Relaxed structures: WO3

In WO3, one W atom in 8 was replaced by Rh or Lu. All runs used one cell of 32 atoms, in which the atoms and the lattice relaxed.

WO3 (P4/ncc), relaxed in BEEF-vdW (VASP):
{"group": "P4/ncc", "origin": 2, "cell": {"a": 5.303, "c": 8.078}, "sites": [["O", "4c", 0.25, 0.25, 0.4974], ["O", "8f", 0.0375, 0.5375, 0.75], ["W", "4c", 0.25, 0.25, 0.2149]]}

WO3 (P4/ncc), relaxed in r2SCAN0 (our DFT code):
{"group": "P4/ncc", "origin": 2, "cell": {"a": 5.19, "c": 7.923}, "sites": [["O", "4c", 0.25, 0.25, 0.0039], ["O", "8f", 0.0407, 0.5407, 0.25], ["W", "4c", 0.25, 0.25, 0.2871]]}

Rh substituting for W in WO3 (P4/ncc), 1 in 8, spin-polarized, relaxed in r2SCAN (our DFT code):
{"group": "I4", "cell": {"a": 7.36, "c": 15.838}, "sites": [["O", "2a", 0, 0, 0.2448], ["O", "2a", 0, 0, 0.4965], ["O", "2a", 0, 0, 0.7549], ["O", "2a", 0, 0, 0.9961], ["O", "4b", 0, 0.5, 0.0031], ["O", "4b", 0, 0.5, 0.2514], ["O", "8c", 0.0475, 0.7502, 0.1238], ["O", "8c", 0.0477, 0.7519, 0.6264], ["O", "8c", 0.0504, 0.249, 0.3737], ["O", "8c", 0.051, 0.2534, 0.8752], ["Rh", "2a", 0, 0, 0.8666], ["W", "2a", 0, 0, 0.1067], ["W", "2a", 0, 0, 0.3549], ["W", "2a", 0, 0, 0.6056], ["W", "4b", 0, 0.5, 0.1417], ["W", "4b", 0, 0.5, 0.3923]]}

Rh substituting for W in WO3 (P4/ncc), 1 in 8, spin-polarized, relaxed in PBEsol (our DFT code):
{"group": "I4", "cell": {"a": 7.396, "c": 15.637}, "sites": [["O", "2a", 0, 0, 0.2448], ["O", "2a", 0, 0, 0.4969], ["O", "2a", 0, 0, 0.7524], ["O", "2a", 0, 0, 0.9952], ["O", "4b", 0, 0.5, 0.0036], ["O", "4b", 0, 0.5, 0.2523], ["O", "8c", 0.0456, 0.7503, 0.1239], ["O", "8c", 0.046, 0.7514, 0.6265], ["O", "8c", 0.0461, 0.2524, 0.8749], ["O", "8c", 0.0467, 0.249, 0.374], ["Rh", "2a", 0, 0, 0.8668], ["W", "2a", 0, 0, 0.1083], ["W", "2a", 0, 0, 0.3572], ["W", "2a", 0, 0, 0.6086], ["W", "4b", 0, 0.5, 0.1399], ["W", "4b", 0, 0.5, 0.3902]]}

Rh substituting for W in WO3 (P4/ncc), 1 in 8, spin-polarized, relaxed in BEEF-vdW (VASP):
{"group": "I4", "cell": {"a": 7.472, "c": 16.111}, "sites": [["O", "2a", 0, 0, 0.2462], ["O", "2a", 0, 0, 0.4969], ["O", "2a", 0, 0, 0.756], ["O", "2a", 0, 0, 0.9975], ["O", "4b", 0, 0.5, 0.0021], ["O", "4b", 0, 0.5, 0.2503], ["O", "8c", 0.0419, 0.7502, 0.1241], ["O", "8c", 0.042, 0.7518, 0.6259], ["O", "8c", 0.0464, 0.2491, 0.3737], ["O", "8c", 0.0476, 0.2538, 0.8754], ["Rh", "2a", 0, 0, 0.8672], ["W", "2a", 0, 0, 0.1072], ["W", "2a", 0, 0, 0.3554], ["W", "2a", 0, 0, 0.6053], ["W", "4b", 0, 0.5, 0.1414], ["W", "4b", 0, 0.5, 0.3922]]}

Rh substituting for W in WO3 (P4/ncc), 1 in 8, spin-polarized, relaxed in r2SCAN0 (our DFT code):
{"group": "I4", "cell": {"a": 7.303, "c": 15.862}, "sites": [["O", "2a", 0, 0, 0.2446], ["O", "2a", 0, 0, 0.4952], ["O", "2a", 0, 0, 0.7594], ["O", "2a", 0, 0, 0.9967], ["O", "4b", 0, 0.5, 0.0027], ["O", "4b", 0, 0.5, 0.2503], ["O", "8c", 0.0448, 0.7529, 0.6264], ["O", "8c", 0.0449, 0.7502, 0.1236], ["O", "8c", 0.0477, 0.2493, 0.3731], ["O", "8c", 0.0496, 0.2533, 0.8759], ["Rh", "2a", 0, 0, 0.8684], ["W", "2a", 0, 0, 0.1058], ["W", "2a", 0, 0, 0.3532], ["W", "2a", 0, 0, 0.6025], ["W", "4b", 0, 0.5, 0.1424], ["W", "4b", 0, 0.5, 0.3936]]}

Rh substituting for W in WO3 (P4/ncc), 1 in 8, spin-polarized, relaxed in HSE06 (our DFT code):
{"group": "I4", "cell": {"a": 7.389, "c": 15.948}, "sites": [["O", "2a", 0, 0, 0.2451], ["O", "2a", 0, 0, 0.4959], ["O", "2a", 0, 0, 0.7601], ["O", "2a", 0, 0, 0.9974], ["O", "4b", 0, 0.5, 0.0022], ["O", "4b", 0, 0.5, 0.2496], ["O", "8c", 0.0337, 0.7526, 0.626], ["O", "8c", 0.0337, 0.7502, 0.1237], ["O", "8c", 0.0357, 0.2492, 0.373], ["O", "8c", 0.0372, 0.2533, 0.8764], ["Rh", "2a", 0, 0, 0.869], ["W", "2a", 0, 0, 0.1064], ["W", "2a", 0, 0, 0.3536], ["W", "2a", 0, 0, 0.603], ["W", "4b", 0, 0.5, 0.1418], ["W", "4b", 0, 0.5, 0.3932]]}

Lu substituting for W in WO3 (P4/ncc), 1 in 8, spin-polarized, relaxed in r2SCAN (our DFT code):
{"group": "I4", "cell": {"a": 7.578, "c": 16.208}, "sites": [["Lu", "2a", 0, 0, 0.876], ["O", "2a", 0, 0, 0.0156], ["O", "2a", 0, 0, 0.2525], ["O", "2a", 0, 0, 0.4969], ["O", "2a", 0, 0, 0.7417], ["O", "4b", 0, 0.5, 0.0031], ["O", "4b", 0, 0.5, 0.2461], ["O", "8c", 0.0002, 0.7505, 0.6213], ["O", "8c", 0.0002, 0.7514, 0.1262], ["O", "8c", 0.024, 0.2462, 0.3705], ["O", "8c", 0.0271, 0.2736, 0.8878], ["W", "2a", 0, 0, 0.1445], ["W", "2a", 0, 0, 0.3889], ["W", "2a", 0, 0, 0.6341], ["W", "4b", 0, 0.5, 0.1092], ["W", "4b", 0, 0.5, 0.3547]]}

Lu substituting for W in WO3 (P4/ncc), 1 in 8, spin-polarized, relaxed in PBEsol (our DFT code):
{"group": "I4", "cell": {"a": 7.612, "c": 15.94}, "sites": [["Lu", "2a", 0, 0, 0.8812], ["O", "2a", 0, 0, 0.0169], ["O", "2a", 0, 0, 0.252], ["O", "2a", 0, 0, 0.4965], ["O", "2a", 0, 0, 0.7428], ["O", "4b", 0, 0.5, 0.001], ["O", "4b", 0, 0.5, 0.2452], ["O", "8c", 0, 0.2505, 0.127], ["O", "8c", 0, 0.2497, 0.6209], ["O", "8c", 0.0207, 0.2471, 0.37], ["O", "8c", 0.0248, 0.2726, 0.8883], ["W", "2a", 0, 0, 0.1397], ["W", "2a", 0, 0, 0.3854], ["W", "2a", 0, 0, 0.633], ["W", "4b", 0, 0.5, 0.1107], ["W", "4b", 0, 0.5, 0.3569]]}

Lu substituting for W in WO3 (P4/ncc), 1 in 8, spin-polarized, relaxed in BEEF-vdW (VASP):
{"group": "I4", "cell": {"a": 7.682, "c": 16.482}, "sites": [["Lu", "2a", 0, 0, 0.8799], ["O", "2a", 0, 0, 0.017], ["O", "2a", 0, 0, 0.2501], ["O", "2a", 0, 0, 0.4949], ["O", "2a", 0, 0, 0.7423], ["O", "4b", 0, 0.5, 0.0048], ["O", "4b", 0, 0.5, 0.2459], ["O", "8c", 0.0003, 0.7509, 0.622], ["O", "8c", 0.0003, 0.7504, 0.127], ["O", "8c", 0.0197, 0.2462, 0.3692], ["O", "8c", 0.0223, 0.2746, 0.887], ["W", "2a", 0, 0, 0.1424], ["W", "2a", 0, 0, 0.3875], ["W", "2a", 0, 0, 0.6355], ["W", "4b", 0, 0.5, 0.1103], ["W", "4b", 0, 0.5, 0.3538]]}
